Crystal record: ZnZrO3 (C2/m)

The starting structure is that of Al2O3 (C2/m), with Al replaced by equal parts of Zn and Zr in one ordered arrangement.

The DFT code relaxed the cell in PBE, with the DFT code's soft PAW datasets, plane waves to 420 eV, Gaussian smearing of 0.02 eV. That geometry also served for the hybrid PBE0+D3(BJ)-ATM. A copy was also relaxed with the machine-learned potential MACE-MPA-0+D3(BJ).

Computing times, on virtual CPUs of a shared Intel Xeon (Granite Rapids) server
Method | k-points | One run
PBE | 8×4×8 | 1.8 min on 1 CPU
r2SCAN+D3(BJ) | 8×4×8 | 65 s on 1 CPU
PBE0+D3(BJ)-ATM | 4×2×4 | 3.5 min on 1 CPU
MACE-MPA-0+D3(BJ) | n/a | under 1 s on 1 CPU
One run is the wall time to compute the 10-atom cell from scratch, at fixed geometry with those k-points, plus any analysis of its bands, orbitals and charges, which differs between methods.

data_ZnZrO3
_symmetry_space_group_name_H-M 'C2/m'
_symmetry_Int_Tables_number 12
_cell_length_a 12.692
_cell_length_b 3.273
_cell_length_c 6.957
_cell_angle_alpha 90
_cell_angle_beta 108.76
_cell_angle_gamma 90
loop_
_atom_site_label
_atom_site_fract_x
_atom_site_fract_y
_atom_site_fract_z
O1 0.0081 0 0.1983
O2 0.3891 0 0.4185
O3 0.6761 0 0.0784
Zn1 0.2611 0 0.1808
Zr1 0 0 0.5
Zr2 0 0.5 0

Zr has 6 O at 2.11 to 2.13 Å; Zn has 4 O at 1.91 to 2.19 Å.

Band gap (eV): PBE gives 3.28, PBE0+D3(BJ)-ATM gives 5.73
Formation energy (eV/atom): PBE gives −2.557, MACE-MPA-0+D3(BJ) gives −2.690
Volume per atom (Å³): PBE gives 13.68, MACE-MPA-0+D3(BJ) gives 13.63
Bulk modulus (GPa): PBE gives 125, MACE-MPA-0+D3(BJ) gives 129
Harmonic-mean electron mass (m_e): PBE gives 0.439
Harmonic-mean hole mass (m_e): PBE gives 0.89

In PBE the gap is direct; the valence edge is mainly O p. The force field rigid-ion Morse disagrees on the bulk modulus, giving 165 GPa.

At 0 K, PBE finds no imaginary vibration at the zone centre.